Relaxed structures: WGeSi

The amount of Sn in WGeSi was varied, by putting it in place of one Ge atom (next to 1 Ge, 4 Si and 5 W) in cells of 24 and 12 atoms. In each cell the atoms and the lattice relaxed.

Sn substituting for Ge (next to 1 Ge, 4 Si and 5 W) in WGeSi (Amm2), 12.5% Sn, relaxed in PBEsol:
24
Lattice="6.5403 0 0 0 -6.5605 0 -3.2702 3.2803 -8.0592" pbc="T T T"
W 0 0 -8.037
Ge -1.632 -1.597 -6.746
Ge 1.632 -1.597 -6.746
Ge -1.632 1.597 -6.746
Ge 1.632 1.597 -6.746
Ge 3.27 -3.28 -5.361
Ge 0 -3.28 -5.347
Si 0 0 -5.319
Si 3.27 0 -5.309
W -1.608 -1.566 -4.034
W 1.608 -1.566 -4.034
W -1.608 1.566 -4.034
W 1.608 1.566 -4.034
Ge 0 -3.28 -2.682
Sn 3.27 -3.28 -2.654
Si 0 0 -2.7
Si 3.27 0 -2.701
Si 1.606 -4.99 -1.317
Si 4.934 -4.99 -1.317
Si 1.606 -1.57 -1.317
Si 4.934 -1.57 -1.317
W 3.27 0 -0.068
W 0 -3.28 -0.045
W 0 0 -0.038

Sn substituting for Ge (next to 1 Ge, 4 Si and 5 W) in WGeSi (Amm2), 25% Sn, relaxed in PBEsol:
12
Lattice="-3.2833 0 0 0 6.6072 0 0 3.3036 -8.1186" pbc="T T T"
W 0 6.607 -8.106
Ge -1.642 5.005 -6.791
Ge -1.642 8.209 -6.791
Ge 0 3.304 -5.411
Si 0 6.607 -5.369
W -1.642 5.059 -4.094
W -1.642 8.155 -4.094
Sn 0 3.304 -2.686
Si 0 6.607 -2.732
Si -1.642 1.557 -1.297
Si -1.642 5.05 -1.297
W 0 6.607 -0.045
